Relaxed structures: AlBN2

Hydrostatic pressure was applied to AlBN2. The atoms and the lattice relaxed at each pressure.

AlBN2 (P3m1), unstable to distortion according to a learned potential, relaxed in PBE+D3(BJ) (Quantum ESPRESSO):
{"group": "P3m1", "cell": {"a": 2.696, "c": 21.071}, "sites": [["Al", "1b", "1/3", "2/3", 0.1099], ["Al", "1b", "1/3", "2/3", 0.7644], ["Al", "1c", "2/3", "1/3", 0.2259], ["B", "1b", "1/3", "2/3", 0.3953], ["B", "1c", "2/3", "1/3", 0.6024], ["B", "1c", "2/3", "1/3", 0.944], ["N", "1a", 0, 0, 0.1678], ["N", "1a", 0, 0, 0.3951], ["N", "1a", 0, 0, 0.5417], ["N", "1a", 0, 0, 0.6166], ["N", "1a", 0, 0, 0.7923], ["N", "1a", 0, 0, 0.9445]]}

AlBN2 (P3m1), at 1.5 GPa, relaxed in PBE+D3(BJ) (Quantum ESPRESSO):
{"group": "P3m1", "cell": {"a": 2.688, "c": 20.328}, "sites": [["Al", "1b", "1/3", "2/3", 0.1085], ["Al", "1b", "1/3", "2/3", 0.7637], ["Al", "1c", "2/3", "1/3", 0.2286], ["B", "1b", "1/3", "2/3", 0.3955], ["B", "1c", "2/3", "1/3", 0.6019], ["B", "1c", "2/3", "1/3", 0.9437], ["N", "1a", 0, 0, 0.1683], ["N", "1a", 0, 0, 0.3953], ["N", "1a", 0, 0, 0.5395], ["N", "1a", 0, 0, 0.6175], ["N", "1a", 0, 0, 0.7933], ["N", "1a", 0, 0, 0.9442]]}

AlBN2 (P3m1), at 3 GPa, relaxed in PBE+D3(BJ) (Quantum ESPRESSO):
{"group": "P3m1", "cell": {"a": 2.68, "c": 19.825}, "sites": [["Al", "1b", "1/3", "2/3", 0.1066], ["Al", "1b", "1/3", "2/3", 0.763], ["Al", "1c", "2/3", "1/3", 0.2295], ["B", "1b", "1/3", "2/3", 0.3962], ["B", "1c", "2/3", "1/3", 0.602], ["B", "1c", "2/3", "1/3", 0.9435], ["N", "1a", 0, 0, 0.1679], ["N", "1a", 0, 0, 0.396], ["N", "1a", 0, 0, 0.5384], ["N", "1a", 0, 0, 0.6187], ["N", "1a", 0, 0, 0.7943], ["N", "1a", 0, 0, 0.9441]]}

AlBN2 (P3m1), at 4.5 GPa, relaxed in PBE+D3(BJ) (Quantum ESPRESSO):
{"group": "P3m1", "cell": {"a": 2.673, "c": 19.401}, "sites": [["Al", "1b", "1/3", "2/3", 0.1056], ["Al", "1b", "1/3", "2/3", 0.7619], ["Al", "1c", "2/3", "1/3", 0.231], ["B", "1b", "1/3", "2/3", 0.3961], ["B", "1c", "2/3", "1/3", 0.6016], ["B", "1c", "2/3", "1/3", 0.9433], ["N", "1a", 0, 0, 0.1681], ["N", "1a", 0, 0, 0.3959], ["N", "1a", 0, 0, 0.5376], ["N", "1a", 0, 0, 0.62], ["N", "1a", 0, 0, 0.7948], ["N", "1a", 0, 0, 0.9439]]}
